Relaxed structures: Y2S2Se

The S and Se atoms of Y2S2Se were arranged in different patterns on the sites that they share. All patterns used one cell of 10 atoms with 6 of these sites, and the atoms and the lattice relaxed.

Y2S2Se (Immm), relaxed in HSE06 (VASP):
{"group": "Immm", "cell": {"a": 4.025, "b": 5.363, "c": 12.75}, "sites": [["S", "4i", 0, 0, 0.3029], ["Se", "2a", 0, 0, 0], ["Y", "4j", 0, 0.5, 0.3398]]}

Y2S2Se (Immm), relaxed in SOGGA11 (VASP):
{"group": "Immm", "cell": {"a": 4.03, "b": 5.417, "c": 12.91}, "sites": [["S", "4i", 0, 0, 0.3022], ["Se", "2a", 0, 0, 0], ["Y", "4j", 0, 0.5, 0.3389]]}

Y2S2Se (C2), relaxed in PBEsol (VASP):
{"group": "C2", "cell": {"a": 6.697, "b": 12.351, "c": 6.701, "beta": 107.8}, "sites": [["S", "2a", 0, 0.6888, 0], ["S", "2a", 0, 0.9999, 0], ["S", "2b", 0, 0.192, 0.5], ["S", "2b", 0, 0.8047, 0.5], ["Se", "2a", 0, 0.3219, 0], ["Se", "2b", 0, 0.4992, 0.5], ["Y", "4c", 0.2384, 0.8391, 0.252], ["Y", "4c", 0.2446, 0.1577, 0.2467]]}

Y2S2Se (C2), relaxed in r2SCAN (VASP):
{"group": "C2", "cell": {"a": 6.766, "b": 12.526, "c": 6.769, "beta": 107.58}, "sites": [["S", "2a", 0, 0, 0], ["S", "2a", 0, 0.691, 0], ["S", "2b", 0, 0.1935, 0.5], ["S", "2b", 0, 0.8033, 0.5], ["Se", "2a", 0, 0.319, 0], ["Se", "2b", 0, 0.4993, 0.5], ["Y", "4c", 0.2388, 0.8398, 0.2523], ["Y", "4c", 0.2451, 0.1571, 0.2471]]}

Y2S2Se (C2), relaxed in SOGGA11 (VASP):
{"group": "C2", "cell": {"a": 6.789, "b": 12.754, "c": 6.796, "beta": 107.95}, "sites": [["S", "2a", 0, 0.0001, 0], ["S", "2a", 0, 0.6942, 0], ["S", "2b", 0, 0.197, 0.5], ["S", "2b", 0, 0.7991, 0.5], ["Se", "2a", 0, 0.3162, 0], ["Se", "2b", 0, 0.4992, 0.5], ["Y", "4c", 0.2384, 0.8398, 0.2527], ["Y", "4c", 0.2453, 0.1573, 0.2473]]}

Y2S2Se (Imm2), relaxed in HSE06 (VASP):
{"group": "Imm2", "cell": {"a": 3.948, "b": 5.535, "c": 12.335}, "sites": [["S", "2b", 0, 0.5, 0.0006], ["S", "2b", 0, 0.5, 0.3102], ["Se", "2b", 0, 0.5, 0.6827], ["Y", "2a", 0, 0, 0.3466], ["Y", "2a", 0, 0, 0.66]]}

Y2S2Se (Imm2), relaxed in PBEsol (VASP):
{"group": "Imm2", "cell": {"a": 3.909, "b": 5.502, "c": 12.118}, "sites": [["S", "2a", 0, 0, 0.0008], ["S", "2a", 0, 0, 0.3139], ["Se", "2a", 0, 0, 0.6783], ["Y", "2b", 0, 0.5, 0.3455], ["Y", "2b", 0, 0.5, 0.6614]]}

Y2S2Se (Imm2), relaxed in r2SCAN (VASP):
{"group": "Imm2", "cell": {"a": 3.961, "b": 5.551, "c": 12.305}, "sites": [["S", "2b", 0, 0.5, 0.0006], ["S", "2b", 0, 0.5, 0.3116], ["Se", "2b", 0, 0.5, 0.6812], ["Y", "2a", 0, 0, 0.3462], ["Y", "2a", 0, 0, 0.6604]]}

Y2S2Se (C2/m), relaxed in HSE06 (VASP):
{"group": "C2/m", "cell": {"a": 6.777, "b": 12.384, "c": 6.786, "beta": 108.83}, "sites": [["S", "2a", 0, 0, 0], ["S", "2d", 0, 0.5, 0.5], ["S", "4g", 0, 0.3065, 0], ["Se", "4h", 0, 0.181, 0.5], ["Y", "8j", 0.2447, 0.3439, 0.7562]]}

Y2S2Se (C2/m), relaxed in PBEsol (VASP):
{"group": "C2/m", "cell": {"a": 6.728, "b": 12.175, "c": 6.738, "beta": 109.06}, "sites": [["S", "2a", 0, 0, 0], ["S", "2d", 0, 0.5, 0.5], ["S", "4g", 0, 0.3099, 0], ["Se", "4h", 0, 0.1768, 0.5], ["Y", "8j", 0.2447, 0.3427, 0.7561]]}

Y2S2Se (C2/m), relaxed in r2SCAN (VASP):
{"group": "C2/m", "cell": {"a": 6.799, "b": 12.353, "c": 6.807, "beta": 108.82}, "sites": [["S", "2a", 0, 0, 0], ["S", "2d", 0, 0.5, 0.5], ["S", "4g", 0, 0.308, 0], ["Se", "4h", 0, 0.1795, 0.5], ["Y", "8j", 0.2449, 0.3434, 0.7561]]}

Y2S2Se (C2/m), relaxed in SOGGA11 (VASP):
{"group": "C2/m", "cell": {"a": 6.82, "b": 12.64, "c": 6.831, "beta": 109.17}, "sites": [["S", "2a", 0, 0, 0], ["S", "2d", 0, 0.5, 0.5], ["S", "4g", 0, 0.3029, 0], ["Se", "4h", 0, 0.1842, 0.5], ["Y", "8j", 0.2448, 0.344, 0.7568]]}
